Relaxed structures: PbHg3S2Se2

The Pb and Hg atoms of PbHg3S2Se2 were arranged in different patterns on the sites that they share. All patterns used one cell of 16 atoms with 8 of these sites, and the atoms and the lattice relaxed.

PbHg3S2Se2 (Fmm2), relaxed in HSE06 (VASP):
{"group": "Fmm2", "cell": {"a": 8.612, "b": 9.081, "c": 12.249}, "sites": [["Hg", "4a", 0, 0, 0.7546], ["Hg", "8b", 0.25, 0.25, 0.495], ["Pb", "4a", 0, 0, 0.2641], ["S", "8c", 0, 0.2255, 0.8808], ["Se", "8d", 0.2395, 0, 0.6149]]}

PbHg3S2Se2 (Pmm2), Amm2 order, relaxed in PBEsol (Quantum ESPRESSO):
{"group": "Pmm2", "cell": {"a": 4.346, "b": 8.747, "c": 6.159}, "sites": [["Hg", "1a", 0, 0, 0.4993], ["Hg", "2h", 0.5, 0.2308, 0.014], ["Pb", "1b", 0, 0.5, 0.4748], ["S", "1c", 0.5, 0, 0.2687], ["S", "1d", 0.5, 0.5, 0.1946], ["Se", "2g", 0, 0.2364, 0.7674]]}

PbHg3S2Se2 (Pmm2), Amm2 order, relaxed in r2SCAN (VASP):
{"group": "Pmm2", "cell": {"a": 4.381, "b": 8.854, "c": 6.212}, "sites": [["Hg", "1a", 0, 0, 0.5023], ["Hg", "2h", 0.5, 0.2296, 0.0136], ["Pb", "1b", 0, 0.5, 0.4735], ["S", "1c", 0.5, 0, 0.2695], ["S", "1d", 0.5, 0.5, 0.1936], ["Se", "2g", 0, 0.2365, 0.767]]}

PbHg3S2Se2 (Pmm2), Aem2 order, relaxed in HSE06 (VASP):
{"group": "Pmm2", "cell": {"a": 4.311, "b": 9.09, "c": 6.125}, "sites": [["Hg", "1d", 0.5, 0.5, 0.0203], ["Hg", "2g", 0, 0.2681, 0.4912], ["Pb", "1c", 0.5, 0, 0.0136], ["S", "2h", 0.5, 0.2714, 0.2623], ["Se", "1a", 0, 0, 0.6985], ["Se", "1b", 0, 0.5, 0.7605]]}

PbHg3S2Se2 (Pmm2), Aem2 order, relaxed in PBEsol (Quantum ESPRESSO):
{"group": "Pmm2", "cell": {"a": 4.284, "b": 9.025, "c": 6.043}, "sites": [["Hg", "1d", 0.5, 0.5, 0.0198], ["Hg", "2g", 0, 0.267, 0.4911], ["Pb", "1c", 0.5, 0, 0.0161], ["S", "2h", 0.5, 0.2708, 0.262], ["Se", "1a", 0, 0, 0.6984], ["Se", "1b", 0, 0.5, 0.7596]]}

PbHg3S2Se2 (Pmm2), Aem2 order, relaxed in r2SCAN (VASP):
{"group": "Pmm2", "cell": {"a": 4.32, "b": 9.172, "c": 6.062}, "sites": [["Hg", "1d", 0.5, 0.5, 0.0232], ["Hg", "2g", 0, 0.2688, 0.4918], ["Pb", "1c", 0.5, 0, 0.0146], ["S", "2h", 0.5, 0.2706, 0.2609], ["Se", "1a", 0, 0, 0.6961], ["Se", "1b", 0, 0.5, 0.7608]]}
